Relaxed structures: PbBi2ZrO6

The Zr and Bi atoms of PbBi2ZrO6 were arranged in different patterns on the sites that they share. All patterns used one cell of 20 atoms with 6 of these sites, and the atoms and the lattice relaxed.

PbBi2ZrO6 (R3), R3 order with 100% unlike pairs, relaxed in LDA (VASP):
{"group": "R3", "cell": {"a": 5.98, "c": 14.606}, "sites": [["Bi", "3a", 0, 0, 0.4931], ["Bi", "3a", 0, 0, 0.9966], ["O", "9b", 0.0055, 0.3974, 0.0537], ["O", "9b", 0.0889, 0.689, 0.5512], ["Pb", "3a", 0, 0, 0.2631], ["Zr", "3a", 0, 0, 0.7787]]}

PbBi2ZrO6 (R3), R3 order with 80% unlike pairs, relaxed in LDA (VASP):
{"group": "R3", "cell": {"a": 5.847, "c": 30.537}, "sites": [["Bi", "3a", 0, 0, 0.1069], ["Bi", "3a", 0, 0, 0.2603], ["Bi", "3a", 0, 0, 0.5002], ["Bi", "3a", 0, 0, 0.999], ["O", "9b", 0.0145, 0.6115, 0.9774], ["O", "9b", 0.023, 0.2876, 0.5682], ["O", "9b", 0.0792, 0.7315, 0.4603], ["O", "9b", 0.1114, 0.3593, 0.7215], ["Pb", "3a", 0, 0, 0.372], ["Pb", "3a", 0, 0, 0.8676], ["Zr", "3a", 0, 0, 0.6126], ["Zr", "3a", 0, 0, 0.7531]]}

PbBi2ZrO6 (R3), R3 order with 40% unlike pairs, relaxed in LDA (VASP):
{"group": "R3", "cell": {"a": 6.027, "c": 14.228}, "sites": [["Bi", "3a", 0, 0, 0.4932], ["Bi", "3a", 0, 0, 0.7721], ["O", "9b", 0.0703, 0.3343, 0.0567], ["O", "9b", 0.0961, 0.6975, 0.5532], ["Pb", "3a", 0, 0, 0.2568], ["Zr", "3a", 0, 0, 0.9945]]}

PbBi2ZrO6 (R3), R3 order with 20% unlike pairs, relaxed in LDA (VASP):
{"group": "R3", "cell": {"a": 5.866, "c": 30.809}, "sites": [["Bi", "3a", 0, 0, 0.0007], ["Bi", "3a", 0, 0, 0.1093], ["Bi", "3a", 0, 0, 0.5035], ["Bi", "3a", 0, 0, 0.751], ["O", "9b", 0.0162, 0.6005, 0.9734], ["O", "9b", 0.0613, 0.704, 0.4699], ["O", "9b", 0.079, 0.3477, 0.2321], ["O", "9b", 0.0964, 0.3892, 0.7195], ["Pb", "3a", 0, 0, 0.3692], ["Pb", "3a", 0, 0, 0.8635], ["Zr", "3a", 0, 0, 0.2615], ["Zr", "3a", 0, 0, 0.6104]]}
